Relaxed structures from a DFT study of C on O's site in ZnO (P63mc)

They can include metastable forms and reference structures, such as a clean host or a free molecule. Learned potentials proposed many of the starting structures, and made any amorphous part.

A periodic cell (CO69Zn70, charge +3, atomic moments summing to 0.7 μB), relaxed in r2SCAN:
140
Lattice="9.7064 5.604 -5.2116 3.2355 11.208 5.2116 11.3242 -2.802 5.2116" pbc="T T T"
Zn 11.566 6.386 -3.545
O 11.358 4.516 -3.379
O 8.131 4.721 -3.234
Zn 6.479 3.732 -2.621
Zn 9.722 3.719 -2.64
Zn 7.874 6.453 -2.484
C 10.347 7.244 -2.191
O 10.782 6.921 -1.093
O 9.676 3.762 -0.662
O 12.94 3.762 -0.667
O 14.555 6.541 -0.653
O 12.913 9.363 -0.656
O 6.472 3.749 -0.648
O 16.177 3.755 -0.636
O 7.993 6.561 -0.57
O 11.307 12.116 -0.635
O 1.681 0.894 -0.467
O 9.63 9.443 -0.526
Zn 3.422 1.98 -0.177
Zn 6.506 1.884 -0.002
Zn 9.683 1.86 -0.003
Zn 12.969 1.859 -0.038
Zn 4.869 4.701 -0.012
Zn 8.064 4.665 0.038
Zn 14.566 4.672 -0.009
Zn 17.785 4.681 -0.01
Zn 6.341 7.509 0.038
Zn 16.216 7.47 0.002
Zn 14.562 10.315 0.008
Zn 7.985 10.38 0.033
Zn 12.913 13.036 0.006
Zn 11.31 4.352 0.099
Zn 13.233 7.662 0.116
Zn 11.318 10.285 0.056
Zn 9.301 7.718 0.25
O 3.375 1.91 1.836
O 12.948 1.919 1.94
O 9.742 13.097 1.949
O 4.858 -0.931 1.975
O 6.508 1.883 1.969
O 9.71 1.913 1.968
O 16.213 1.896 1.956
O 1.571 4.586 1.99
O 4.85 4.674 1.96
O 8.077 4.677 1.992
O 11.303 4.698 1.97
O 14.539 4.693 1.96
O 17.804 4.7 1.974
O 19.433 7.41 2.008
O 6.461 7.453 1.99
O 12.919 7.484 1.987
O 16.149 7.475 1.979
O 17.78 10.222 2.011
O 8.092 10.28 1.991
O 11.329 10.264 2.015
O 14.541 10.256 1.982
O 16.179 13.021 2.005
O 12.947 13.063 1.979
O 9.666 7.485 2.083
Zn 14.572 0.994 2.547
Zn 4.917 0.928 2.58
Zn 8.113 0.949 2.607
Zn 11.334 1.026 2.565
Zn 3.249 3.733 2.577
Zn 6.454 3.739 2.613
Zn 12.944 3.766 2.626
Zn 16.145 3.755 2.577
Zn 4.836 6.528 2.617
Zn 14.552 6.535 2.639
Zn 11.308 6.553 2.627
Zn 17.759 6.566 2.629
Zn 6.501 9.313 2.589
Zn 19.411 9.317 2.61
Zn 11.329 12.144 2.607
Zn 14.549 12.117 2.633
Zn 17.815 12.1 2.602
Zn 8.143 12.155 2.567
Zn 16.222 14.89 2.565
Zn 9.671 3.759 2.656
Zn 8.038 6.508 2.69
Zn 21.007 6.581 2.739
Zn 16.147 9.335 2.654
Zn 9.707 9.388 2.679
Zn 12.941 9.366 2.684
O 14.558 1.011 4.525
O 16.13 3.751 4.548
O 3.171 9.288 4.536
O 8.166 12.116 4.537
O 9.694 -1.882 4.592
O 8.11 0.936 4.586
O 11.338 0.948 4.579
O 6.436 3.727 4.588
O 9.692 3.715 4.614
O 12.905 3.734 4.585
O 8.089 6.492 4.638
O 11.316 6.528 4.584
O 14.542 6.54 4.603
O 4.848 6.554 4.587
O 17.759 6.558 4.605
O 6.541 9.282 4.557
O 9.725 9.327 4.629
O 16.156 9.353 4.644
O 19.387 9.393 4.582
O 11.332 12.139 4.578
O 14.556 12.143 4.625
O 21.03 12.149 4.577
O 17.809 12.155 4.583
Zn 11.334 -0.943 4.667
O 12.964 9.354 4.65
Zn 4.849 10.047 5.03
Zn 9.717 1.857 5.239
Zn 12.946 1.884 5.223
Zn 11.298 4.671 5.228
Zn 14.516 4.666 5.204
Zn 6.482 7.431 5.246
Zn 9.697 7.455 5.224
Zn 12.919 7.467 5.217
Zn 16.139 7.482 5.242
Zn 8.108 10.27 5.212
Zn 11.322 10.285 5.229
Zn 17.779 10.306 5.221
Zn 21.031 10.284 5.183
Zn 19.424 13.092 5.189
Zn 22.634 13.059 5.2
Zn 8.063 4.624 5.254
Zn 14.562 10.29 5.313
O 11.322 4.632 7.199
O 14.537 4.619 7.174
O 12.925 7.448 7.187
O 16.172 7.445 7.24
O 9.708 7.456 7.201
O 11.321 10.292 7.205
O 17.815 10.295 7.225
O 14.585 10.275 7.356
Zn 12.932 3.694 7.82
Zn 11.314 6.503 7.814
Zn 14.523 6.484 7.77
Zn 9.711 9.324 7.804
Zn 12.883 9.295 7.779
Zn 16.255 9.3 7.791

A periodic cell (CO35Zn36, charge +3, atomic moments summing to 0.7 μB), relaxed in r2SCAN:
72
Lattice="9.7064 0 0 4.8532 8.406 0 0 0 10.4233" pbc="T T T"
Zn 6.513 1.882 0.03
Zn 8.105 4.625 0.046
Zn 4.87 4.66 0.011
Zn 11.347 4.691 0.041
Zn 12.939 7.433 0.009
Zn 2.057 0.625 1.789
O 6.49 7.242 1.846
O 3.372 1.916 1.861
O 6.577 1.848 2.005
O 4.864 4.63 1.977
O 8.155 4.575 2.018
O 11.304 4.644 2.012
O 12.941 7.442 1.982
O 9.689 7.481 1.971
Zn 8.085 0.838 2.644
Zn 4.939 0.931 2.583
Zn 3.234 3.738 2.588
Zn 6.48 3.726 2.61
Zn 8.145 6.444 2.595
Zn 4.835 6.489 2.583
Zn 11.3 6.526 2.597
Zn 9.746 3.757 2.74
C 10.012 1.689 2.95
O 1.105 1.258 3.786
O 4.809 0.956 4.552
O 8.075 0.997 4.627
O 3.179 3.763 4.563
O 6.441 3.776 4.581
O 4.816 6.585 4.555
O 8.056 6.606 4.559
O 11.308 6.577 4.56
O 9.664 3.826 4.722
Zn 6.42 1.913 5.197
Zn 4.814 4.7 5.176
Zn 8.017 4.747 5.245
Zn 9.704 7.492 5.2
Zn 12.903 7.503 5.207
Zn 3.466 2.054 5.324
Zn 11.32 4.747 5.257
Zn 6.43 7.209 5.321
Zn 9.346 2.129 5.541
O 4.846 4.664 7.138
O 3.225 1.87 7.214
O 6.47 1.885 7.161
O 8.061 4.667 7.204
O 11.317 4.691 7.21
O 6.464 7.481 7.218
O 9.7 7.477 7.159
O 12.92 7.481 7.162
O 9.709 1.872 7.396
Zn 4.888 0.91 7.803
Zn 6.439 3.739 7.834
Zn 3.226 3.791 7.815
Zn 4.788 6.512 7.78
Zn 8.129 6.525 7.819
Zn 11.31 6.556 7.832
Zn 1.662 0.908 7.851
Zn 7.994 0.883 7.854
Zn 9.7 3.852 7.873
O 4.808 6.5 9.736
O 4.945 0.91 9.762
O 8.112 0.905 9.835
O 6.485 3.73 9.805
O 3.236 3.785 9.768
O 8.17 6.467 9.775
O 11.332 6.527 9.796
O 9.743 3.723 9.852
O 1.702 0.869 9.974
Zn 9.746 1.842 10.006
Zn 6.487 7.243 10.25
Zn 3.42 1.956 10.269
Zn 9.736 7.466 10.419

A periodic cell (CO35Zn36, charge +4), relaxed in HSE06:
72
Lattice="9.7064 0 0 4.8532 8.406 0 0 0 10.4233" pbc="T T T"
Zn 1.846 0.797 1.547
O 3.277 1.937 1.847
O 6.43 7.393 1.841
O 6.458 1.89 1.978
O 4.835 4.678 1.968
O 8.06 4.67 1.978
O 11.309 4.656 1.976
O 9.681 7.486 1.975
O 12.945 7.49 1.977
Zn 4.812 0.945 2.566
Zn 3.234 3.759 2.582
Zn 6.432 3.757 2.598
Zn 4.831 6.523 2.58
Zn 11.306 6.546 2.569
Zn 8.057 6.567 2.565
Zn 7.756 0.77 2.735
Zn 9.679 4.104 2.73
C 0.994 1.3 3.485
O 1.581 0.959 4.402
O 4.848 0.936 4.543
O 8.087 6.546 4.543
O 11.321 6.542 4.535
O 8.119 0.952 4.611
O 3.21 3.732 4.555
O 6.465 3.743 4.566
O 9.707 3.703 4.607
O 4.847 6.567 4.553
Zn 6.436 1.892 5.199
Zn 4.837 4.684 5.156
Zn 8.053 4.694 5.198
Zn 11.345 4.71 5.225
Zn 12.921 7.439 5.225
Zn 9.719 7.469 5.188
Zn 3.591 2.077 5.386
Zn 6.471 7.066 5.385
Zn 9.253 2.133 5.591
O 4.856 4.665 7.118
O 9.705 7.47 7.145
O 3.242 1.876 7.243
O 6.473 1.879 7.151
O 8.078 4.657 7.15
O 11.319 4.689 7.168
O 6.466 7.458 7.244
O 12.921 7.461 7.167
O 9.695 1.873 7.414
Zn 1.674 0.899 7.793
Zn 4.899 0.892 7.81
Zn 6.45 3.744 7.811
Zn 3.234 3.81 7.801
Zn 4.785 6.496 7.8
Zn 8.146 6.513 7.808
Zn 11.304 6.546 7.827
Zn 7.963 0.85 7.852
Zn 9.713 3.881 7.854
O 3.229 3.809 9.749
O 4.79 6.511 9.748
O 4.915 0.914 9.763
O 8.074 0.915 9.823
O 6.468 3.742 9.78
O 9.717 3.762 9.827
O 8.142 6.499 9.762
O 11.317 6.545 9.792
O 1.649 0.917 9.95
Zn 9.681 1.885 9.856
Zn 3.422 1.993 10.234
Zn 6.46 7.252 10.228
Zn 6.485 1.897 10.42
Zn 4.86 4.67 10.422
Zn 8.073 4.651 10.421
Zn 11.337 4.702 10.416
Zn 9.718 7.47 10.418
Zn 12.924 7.45 10.417

A periodic cell (CO35Zn36, charge +3, net moment 1 μB), relaxed in HSE06:
72
Lattice="9.7064 0 0 4.8532 8.406 0 0 0 10.4233" pbc="T T T"
Zn 6.501 1.875 0.014
Zn 8.114 4.626 0.037
Zn 4.87 4.655 0.01
Zn 11.349 4.668 0.027
Zn 12.954 7.44 0.009
Zn 9.743 7.452 0.002
Zn 1.861 0.732 1.672
O 3.355 1.89 1.846
O 6.526 7.278 1.833
O 6.506 1.862 1.994
O 8.161 4.569 2.016
O 11.31 4.603 2.006
O 4.861 4.655 1.98
O 9.733 7.453 1.98
O 12.976 7.468 1.993
Zn 4.863 0.907 2.582
Zn 3.257 3.715 2.578
Zn 6.474 3.74 2.604
Zn 4.884 6.515 2.582
Zn 8.15 6.466 2.577
Zn 11.335 6.48 2.584
Zn 7.826 0.759 2.764
Zn 9.734 3.755 2.762
C 10.485 1.678 3.11
O 1.165 1.319 4.195
O 4.821 0.949 4.56
O 3.194 3.758 4.56
O 6.435 3.773 4.577
O 4.833 6.593 4.559
O 8.071 6.603 4.551
O 11.329 6.569 4.55
O 8.051 0.979 4.657
O 9.648 3.833 4.723
Zn 6.407 1.928 5.226
Zn 4.817 4.709 5.173
Zn 8.007 4.748 5.231
Zn 11.321 4.736 5.24
Zn 9.72 7.481 5.198
Zn 12.915 7.477 5.243
Zn 3.479 2.052 5.323
Zn 6.452 7.22 5.305
Zn 9.356 2.115 5.527
O 4.848 4.67 7.139
O 3.226 1.869 7.209
O 6.458 1.894 7.182
O 8.055 4.676 7.192
O 11.324 4.692 7.196
O 6.468 7.482 7.203
O 9.716 7.47 7.159
O 12.926 7.472 7.191
O 9.696 1.873 7.403
Zn 1.663 0.907 7.821
Zn 4.882 0.902 7.803
Zn 7.978 0.881 7.846
Zn 3.231 3.792 7.808
Zn 6.444 3.754 7.843
Zn 9.698 3.867 7.841
Zn 4.806 6.512 7.795
Zn 8.135 6.531 7.805
Zn 11.315 6.545 7.849
O 4.82 6.498 9.748
O 4.934 0.895 9.759
O 8.097 0.903 9.828
O 6.49 3.73 9.815
O 9.741 3.732 9.821
O 3.247 3.775 9.76
O 8.176 6.468 9.761
O 11.349 6.518 9.816
Zn 9.72 1.854 9.913
O 1.679 0.878 9.957
Zn 3.419 1.949 10.27
Zn 6.499 7.236 10.253

A periodic cell (CO35Zn36, charge +2, net moment 2 μB), relaxed in HSE06:
72
Lattice="9.7064 0 0 4.8532 8.406 0 0 0 10.4233" pbc="T T T"
Zn 6.524 1.862 0.039
Zn 8.123 4.636 0.042
Zn 11.356 4.671 0.02
Zn 12.959 7.45 0.019
Zn 1.888 0.775 1.805
O 3.422 1.882 1.857
O 6.552 7.299 1.856
O 6.631 1.821 2.015
O 4.894 4.646 1.967
O 8.206 4.555 2.018
O 11.336 4.624 1.992
O 9.741 7.453 1.959
O 12.984 7.48 1.991
Zn 4.973 0.902 2.583
Zn 3.27 3.716 2.573
Zn 6.511 3.711 2.595
Zn 4.888 6.518 2.572
Zn 8.177 6.45 2.583
Zn 11.358 6.514 2.586
Zn 8.188 0.881 2.761
Zn 9.798 3.673 2.762
C 10.243 1.549 3.101
O 1.123 1.217 4.233
O 4.755 0.953 4.554
O 3.173 3.772 4.554
O 6.41 3.771 4.567
O 4.794 6.58 4.554
O 8.024 6.614 4.554
O 11.28 6.562 4.554
O 7.973 0.961 4.728
O 9.622 3.821 4.729
Zn 6.354 1.923 5.216
Zn 3.301 1.997 5.213
Zn 4.803 4.704 5.176
Zn 7.981 4.748 5.218
Zn 11.287 4.729 5.224
Zn 6.394 7.368 5.206
Zn 9.682 7.489 5.188
Zn 12.871 7.474 5.224
Zn 9.382 2.054 5.481
O 4.84 4.676 7.148
O 6.447 7.509 7.148
O 3.193 1.869 7.152
O 6.428 1.902 7.186
O 8.038 4.686 7.187
O 11.31 4.694 7.188
O 9.693 7.476 7.158
O 12.911 7.465 7.188
O 9.682 1.879 7.39
Zn 1.643 0.918 7.832
Zn 4.847 0.922 7.785
Zn 7.965 0.889 7.818
Zn 3.218 3.779 7.787
Zn 9.679 3.857 7.823
Zn 4.808 6.53 7.785
Zn 8.091 6.545 7.783
Zn 11.299 6.548 7.845
Zn 6.437 3.752 7.85
O 3.257 3.768 9.75
O 4.842 6.514 9.749
O 4.942 0.908 9.752
O 8.114 0.906 9.805
O 6.501 3.722 9.826
O 9.744 3.735 9.812
O 8.16 6.478 9.75
O 11.353 6.524 9.812
O 1.694 0.895 9.947
Zn 9.731 1.857 9.923
Zn 3.419 1.943 10.289
Zn 6.506 7.285 10.29
Zn 4.88 4.662 10.419
Zn 9.738 7.459 10.408

A periodic cell (CO35Zn36, charge +1, net moment 3 μB), relaxed in HSE06:
72
Lattice="9.7064 0 0 4.8532 8.406 0 0 0 10.4233" pbc="T T T"
O 3.241 1.873 1.969
O 6.471 1.872 1.968
C 9.706 1.866 1.981
O 4.857 4.672 1.968
O 8.089 4.671 1.969
O 11.332 4.671 1.968
O 6.473 7.471 1.97
O 9.709 7.472 1.974
O 12.946 7.47 1.969
Zn 4.856 0.926 2.608
Zn 3.251 3.745 2.611
Zn 6.464 3.745 2.61
Zn 4.858 6.527 2.609
Zn 8.097 6.542 2.611
Zn 11.32 6.542 2.609
Zn 1.74 0.868 2.655
Zn 7.973 0.867 2.655
Zn 9.71 3.876 2.656
O 1.621 0.935 4.588
O 4.855 0.936 4.577
O 8.09 0.934 4.59
O 3.239 3.738 4.58
O 6.474 3.738 4.579
O 9.71 3.739 4.589
O 4.857 6.541 4.578
O 8.091 6.54 4.579
O 11.326 6.539 4.577
Zn 3.252 1.88 5.222
Zn 6.46 1.881 5.221
Zn 9.709 1.87 5.227
Zn 4.858 4.674 5.212
Zn 8.077 4.679 5.222
Zn 11.344 4.68 5.223
Zn 6.472 7.458 5.221
Zn 9.71 7.475 5.214
Zn 12.947 7.457 5.221
O 3.238 1.869 7.191
O 6.471 1.869 7.19
O 9.707 1.868 7.197
O 4.855 4.671 7.186
O 8.09 4.671 7.191
O 11.326 4.671 7.192
O 6.472 7.472 7.19
O 9.707 7.472 7.186
O 12.943 7.47 7.19
Zn 1.627 0.928 7.799
Zn 4.854 0.929 7.813
Zn 8.079 0.928 7.798
Zn 3.241 3.739 7.814
Zn 6.468 3.738 7.815
Zn 9.707 3.746 7.8
Zn 4.854 6.534 7.814
Zn 8.092 6.54 7.813
Zn 11.321 6.541 7.814
O 1.626 0.937 9.796
O 4.859 0.936 9.794
O 8.093 0.937 9.796
O 3.243 3.741 9.794
O 6.479 3.741 9.795
O 9.713 3.743 9.798
O 4.861 6.544 9.795
O 8.098 6.544 9.794
O 11.329 6.544 9.795
Zn 9.713 1.873 10.27
Zn 3.254 1.879 10.401
Zn 6.467 1.879 10.4
Zn 4.862 4.677 10.41
Zn 8.086 4.684 10.405
Zn 11.343 4.683 10.401
Zn 6.481 7.464 10.405
Zn 9.713 7.477 10.414
Zn 12.948 7.465 10.402

A periodic cell (CO35Zn36, net moment 2 μB), relaxed in HSE06:
72
Lattice="9.7064 0 0 4.8532 8.406 0 0 0 10.4233" pbc="T T T"
Zn 8.117 4.643 0.003
Zn 11.312 4.646 0.014
Zn 4.854 4.671 0.002
Zn 12.952 7.476 0.005
O 3.255 1.873 1.957
O 6.447 1.893 1.969
C 9.708 1.915 1.974
O 4.815 4.684 1.98
O 8.048 4.713 1.977
O 11.277 4.674 1.997
O 6.487 7.429 1.953
O 9.715 7.485 1.979
O 12.931 7.513 1.992
Zn 1.66 0.887 2.524
Zn 4.853 0.938 2.607
Zn 3.199 3.74 2.602
Zn 6.445 3.766 2.601
Zn 11.322 6.54 2.612
Zn 4.844 6.555 2.596
Zn 8.106 6.551 2.618
Zn 8.014 0.965 2.662
Zn 9.621 3.77 2.686
O 1.62 0.942 4.523
O 4.859 0.945 4.582
O 8.074 0.944 4.621
O 3.232 3.751 4.58
O 6.466 3.754 4.584
O 4.851 6.549 4.574
O 8.097 6.558 4.593
O 11.332 6.556 4.589
O 9.699 3.789 4.656
Zn 3.233 1.88 5.18
Zn 6.459 1.896 5.225
Zn 9.717 1.892 5.173
Zn 4.847 4.685 5.208
Zn 8.067 4.699 5.24
Zn 11.337 4.695 5.229
Zn 6.469 7.487 5.182
Zn 9.718 7.485 5.218
Zn 12.949 7.477 5.219
O 3.252 1.873 7.157
O 6.477 1.876 7.197
O 9.721 1.857 7.157
O 4.853 4.67 7.188
O 8.088 4.664 7.211
O 11.33 4.671 7.205
O 6.479 7.454 7.158
O 9.718 7.47 7.195
O 12.943 7.466 7.195
Zn 1.638 0.92 7.76
Zn 4.858 0.934 7.812
Zn 8.101 0.935 7.796
Zn 3.237 3.732 7.821
Zn 6.465 3.741 7.833
Zn 9.711 3.719 7.807
Zn 4.859 6.538 7.816
Zn 8.096 6.536 7.817
Zn 11.33 6.534 7.84
O 1.697 0.881 9.72
O 4.887 0.926 9.788
O 8.114 0.927 9.776
O 3.238 3.732 9.801
O 6.474 3.738 9.809
O 9.719 3.682 9.79
O 4.86 6.538 9.795
O 8.124 6.511 9.79
O 11.341 6.522 9.819
Zn 9.791 1.783 10.374
Zn 3.266 1.859 10.398
Zn 6.503 1.867 10.41
Zn 6.503 7.439 10.399
Zn 9.722 7.469 10.422

A periodic cell (CO35Zn36, charge -1, net moment 1 μB), relaxed in HSE06:
72
Lattice="9.7064 0 0 4.8532 8.406 0 0 0 10.4233" pbc="T T T"
Zn 3.232 1.862 0.011
Zn 6.535 1.872 0.017
Zn 9.794 1.924 0
Zn 4.856 4.678 0.016
Zn 11.313 4.683 0.011
Zn 9.723 7.488 0.003
Zn 12.971 7.535 0.017
O 3.237 1.835 1.988
O 6.476 1.856 1.994
C 9.716 1.883 1.951
O 4.817 4.648 1.989
O 8.029 4.738 1.96
O 11.299 4.7 1.987
O 6.493 7.39 1.959
O 9.719 7.484 1.98
O 12.931 7.481 1.993
Zn 1.554 0.857 2.569
Zn 4.861 0.941 2.611
Zn 3.179 3.708 2.59
Zn 6.466 3.732 2.59
Zn 9.614 3.729 2.565
Zn 4.843 6.534 2.587
Zn 11.329 6.549 2.614
Zn 8.114 6.557 2.622
Zn 8.14 0.957 2.704
O 1.655 0.913 4.596
O 4.866 0.942 4.593
O 3.239 3.743 4.577
O 6.468 3.747 4.581
O 9.705 3.79 4.601
O 4.858 6.536 4.579
O 8.109 6.555 4.599
O 11.332 6.553 4.595
O 8.058 0.919 4.687
Zn 9.726 1.887 5.107
Zn 3.244 1.875 5.191
Zn 6.463 1.891 5.232
Zn 4.852 4.674 5.206
Zn 8.083 4.685 5.203
Zn 11.332 4.683 5.193
Zn 6.475 7.466 5.202
Zn 9.723 7.487 5.225
Zn 12.955 7.458 5.234
O 9.725 1.885 7.115
O 3.266 1.886 7.171
O 6.472 1.887 7.206
O 4.856 4.676 7.191
O 8.073 4.686 7.179
O 11.352 4.694 7.174
O 6.473 7.457 7.177
O 9.722 7.487 7.204
O 12.955 7.47 7.208
Zn 1.627 0.943 7.745
Zn 9.715 3.747 7.747
Zn 4.862 0.949 7.846
Zn 8.12 0.956 7.781
Zn 3.237 3.74 7.832
Zn 6.472 3.748 7.84
Zn 4.861 6.54 7.84
Zn 8.097 6.548 7.82
Zn 11.337 6.545 7.845
O 1.68 0.921 9.691
O 8.132 0.966 9.747
O 9.722 3.805 9.694
O 4.886 0.957 9.819
O 3.236 3.743 9.809
O 6.478 3.75 9.813
O 4.862 6.546 9.813
O 8.109 6.558 9.787
O 11.353 6.566 9.817
Zn 8.118 4.68 10.414
Zn 6.486 7.505 10.415

A periodic cell (CO35Zn36, charge -2), relaxed in HSE06:
72
Lattice="9.7064 0 0 4.8532 8.406 0 0 0 10.4233" pbc="T T T"
Zn 3.2 1.858 0.015
Zn 6.515 1.855 0.017
Zn 4.864 4.683 0.034
Zn 8.13 4.656 0.014
Zn 11.298 4.655 0.013
Zn 6.471 7.535 0.02
Zn 9.708 7.48 0.008
Zn 12.95 7.528 0.017
Zn 9.71 1.887 0.066
C 9.697 1.847 1.994
O 3.299 1.866 1.975
O 6.403 1.858 1.976
O 4.865 4.674 2
O 8.078 4.719 1.975
O 11.352 4.719 1.976
O 6.511 7.428 1.98
O 12.899 7.415 1.978
O 9.706 7.47 1.985
Zn 4.848 0.918 2.627
Zn 8.124 0.948 2.583
Zn 1.576 0.969 2.595
Zn 3.22 3.724 2.582
Zn 6.512 3.714 2.581
Zn 9.721 3.669 2.579
Zn 8.097 6.537 2.625
Zn 11.307 6.537 2.627
Zn 4.856 6.578 2.581
O 1.687 0.903 4.649
O 4.857 0.924 4.612
O 8.03 0.895 4.649
O 3.254 3.745 4.582
O 6.471 3.741 4.581
O 9.717 3.804 4.644
O 4.859 6.532 4.582
O 8.102 6.541 4.61
O 11.318 6.54 4.612
Zn 9.708 1.865 5.007
Zn 3.252 1.883 5.211
Zn 6.467 1.879 5.205
Zn 4.866 4.674 5.204
Zn 8.087 4.671 5.204
Zn 11.346 4.67 5.21
Zn 6.474 7.462 5.206
Zn 9.71 7.473 5.237
Zn 12.95 7.457 5.21
O 9.705 1.869 7.061
O 3.259 1.889 7.189
O 6.448 1.886 7.186
O 4.859 4.674 7.192
O 8.068 4.681 7.186
O 11.353 4.68 7.191
O 6.467 7.449 7.186
O 12.945 7.444 7.19
O 9.707 7.473 7.215
Zn 1.6 0.948 7.735
Zn 8.104 0.944 7.735
Zn 9.709 3.714 7.736
Zn 4.853 0.941 7.849
Zn 3.244 3.74 7.846
Zn 6.472 3.737 7.845
Zn 4.855 6.538 7.848
Zn 8.081 6.536 7.845
Zn 11.329 6.535 7.848
O 1.649 0.932 9.677
O 8.06 0.924 9.677
O 9.713 3.778 9.68
O 4.856 0.944 9.812
O 3.246 3.747 9.815
O 6.475 3.743 9.813
O 4.857 6.549 9.817
O 8.088 6.546 9.808
O 11.328 6.544 9.811

A periodic cell (CO35Zn36, charge +2), relaxed in HSE06:
72
Lattice="9.7064 0 0 4.8532 8.406 0 0 0 10.4233" pbc="T T T"
Zn 6.511 1.879 0.023
Zn 8.106 4.632 0.036
Zn 12.964 7.47 0.043
Zn 11.334 4.654 0.059
Zn 1.89 0.72 1.78
O 3.446 1.856 1.835
O 6.59 7.221 1.817
O 6.563 1.873 1.996
O 8.144 4.556 2.008
O 11.258 4.558 2.038
O 4.815 4.673 1.97
O 9.779 7.429 1.962
O 13.009 7.568 2.026
Zn 4.96 0.879 2.58
Zn 3.228 3.671 2.567
Zn 6.436 3.756 2.59
Zn 8.208 6.437 2.58
Zn 4.901 6.547 2.564
Zn 11.391 6.484 2.587
Zn 8.107 1.001 2.755
Zn 9.643 3.582 2.762
C 10.348 1.531 3.026
O 1.043 1.272 4.212
O 4.797 0.939 4.559
O 3.174 3.751 4.555
O 6.399 3.791 4.568
O 4.82 6.6 4.551
O 8.062 6.613 4.553
O 11.325 6.556 4.552
O 7.988 0.989 4.711
O 9.615 3.84 4.735
Zn 6.373 1.945 5.22
Zn 4.786 4.723 5.17
Zn 11.287 4.721 5.216
Zn 7.977 4.751 5.221
Zn 6.437 7.323 5.224
Zn 9.724 7.474 5.191
Zn 12.897 7.501 5.216
Zn 3.402 2.013 5.26
Zn 9.387 2.084 5.493
O 4.826 4.686 7.144
O 3.214 1.868 7.17
O 6.436 1.91 7.187
O 8.034 4.684 7.19
O 11.309 4.693 7.189
O 6.462 7.499 7.151
O 9.721 7.47 7.159
O 12.917 7.481 7.184
O 9.692 1.881 7.397
Zn 1.654 0.912 7.824
Zn 4.868 0.91 7.793
Zn 7.973 0.901 7.828
Zn 3.212 3.783 7.803
Zn 6.425 3.765 7.848
Zn 9.678 3.863 7.834
Zn 4.808 6.539 7.787
Zn 8.116 6.545 7.779
Zn 11.324 6.541 7.863
O 4.95 0.894 9.749
O 4.832 6.524 9.749
O 8.184 6.467 9.736
O 8.11 0.918 9.816
O 6.468 3.742 9.822
O 9.732 3.729 9.819
O 3.231 3.755 9.761
O 11.374 6.508 9.838
O 1.696 0.874 9.913
Zn 9.747 1.848 9.927
Zn 3.416 1.921 10.285
Zn 6.52 7.263 10.264
Zn 4.843 4.672 10.422
Zn 9.749 7.448 10.411

A periodic cell (CO35Zn36, charge +4), relaxed in DD-RSH-CAM:
72
Lattice="9.7064 0 0 4.8532 8.406 0 0 0 10.4233" pbc="T T T"
Zn 6.488 1.889 0.001
Zn 8.081 4.65 0.001
Zn 1.843 0.8 1.508
O 3.27 1.934 1.845
O 6.429 7.403 1.839
O 6.452 1.884 1.986
O 4.837 4.677 1.966
O 8.063 4.678 1.985
O 11.307 4.659 1.981
O 9.678 7.487 1.972
O 12.942 7.49 1.982
Zn 4.802 0.946 2.563
Zn 3.236 3.759 2.577
Zn 6.435 3.755 2.595
Zn 4.833 6.523 2.575
Zn 11.307 6.546 2.566
Zn 8.051 6.575 2.563
Zn 7.743 0.761 2.747
Zn 9.681 4.12 2.744
C 0.992 1.303 3.553
O 1.593 0.954 4.441
O 4.847 0.936 4.544
O 8.086 6.546 4.544
O 11.319 6.543 4.535
O 8.119 0.957 4.622
O 3.216 3.734 4.554
O 6.463 3.743 4.567
O 9.703 3.7 4.619
O 4.849 6.561 4.553
Zn 6.429 1.891 5.192
Zn 4.836 4.684 5.158
Zn 8.05 4.699 5.191
Zn 11.348 4.707 5.223
Zn 12.925 7.437 5.223
Zn 9.718 7.469 5.193
Zn 3.575 2.071 5.372
Zn 6.468 7.082 5.371
Zn 9.234 2.143 5.622
O 6.474 1.878 7.144
O 4.86 4.664 7.12
O 8.08 4.659 7.144
O 3.247 1.876 7.233
O 11.328 4.69 7.166
O 6.468 7.456 7.233
O 9.708 7.469 7.153
O 12.925 7.454 7.165
O 9.692 1.875 7.45
Zn 1.687 0.892 7.797
Zn 4.896 0.896 7.808
Zn 6.456 3.742 7.811
Zn 3.239 3.805 7.801
Zn 4.793 6.497 7.8
Zn 8.141 6.516 7.807
Zn 11.31 6.544 7.825
Zn 7.948 0.837 7.85
Zn 9.717 3.903 7.852
O 3.234 3.806 9.748
O 4.794 6.507 9.748
O 4.913 0.916 9.761
O 8.069 0.909 9.812
Zn 9.677 1.886 9.776
O 6.475 3.736 9.785
O 9.719 3.768 9.815
O 8.137 6.497 9.76
O 11.322 6.541 9.793
O 1.648 0.917 9.935
Zn 3.419 1.991 10.237
Zn 6.459 7.254 10.232
Zn 4.863 4.667 10.416
Zn 11.339 4.696 10.418
Zn 12.929 7.45 10.419
Zn 9.721 7.467 10.408
